Relaxed structures: HfMoP2

Films of HfMoP2 with (010) faces were cut to different thicknesses. Each has the bulk's composition, and bare surfaces. Indices refer to the conventional cell of the ordered crystal (Imm2). On the tetragonal axes of the simpler crystal in which Mo and Hf aren't told apart, (010) is of the type {100}. The in-plane lattice was held at the bulk's, and all atoms relaxed.

The (010) surface of HfMoP2 (Imm2), 3.4 Å film, relaxed in PBE (Quantum ESPRESSO):
8
Lattice="3.2623 0 0 0 11.5854 0 0 0 14.7113" pbc="T T F"
P 0 3.989 4.943
Mo 1.631 2.958 6.429
P 0 1.276 6.985
Hf 0 5.278 7.123
Hf 1.631 11.07 7.588
P 1.631 7.069 7.726
Mo 0 8.75 8.282
P 1.631 9.782 9.769

The (010) surface of HfMoP2 (Imm2), 5.1 Å film, relaxed in PBE (Quantum ESPRESSO):
12
Lattice="3.2623 0 0 0 11.5854 0 0 0 16.4226" pbc="T T F"
P 1.631 7.028 6.503
Hf 1.631 11.398 6.477
P 0 3.754 6.654
Mo 0 8.775 6.679
P 0 0.858 8.211
Mo 1.631 2.807 8.211
Hf 0 5.811 8.211
P 1.631 9.662 8.211
Mo 0 8.775 9.744
P 0 3.754 9.769
P 1.631 7.028 9.919
Hf 1.631 11.398 9.945

The (010) surface of HfMoP2 (Imm2), 6.8 Å film, relaxed in PBE (Quantum ESPRESSO):
16
Lattice="3.2623 0 0 0 11.5854 0 0 0 18.1339" pbc="T T F"
P 1.631 7.069 6.266
Mo 0 8.779 6.643
P 0 2.939 6.7
Hf 1.631 0.6 6.762
Hf 0 5.46 7.701
P 1.631 9.937 8.09
P 0 0.97 8.743
Mo 1.631 2.832 8.658
P 1.631 6.762 9.391
Mo 0 8.624 9.476
P 0 4.145 10.044
Hf 1.631 11.253 10.433
Hf 0 6.393 11.372
P 1.631 8.731 11.434
Mo 1.631 2.986 11.491
P 0 1.276 11.868
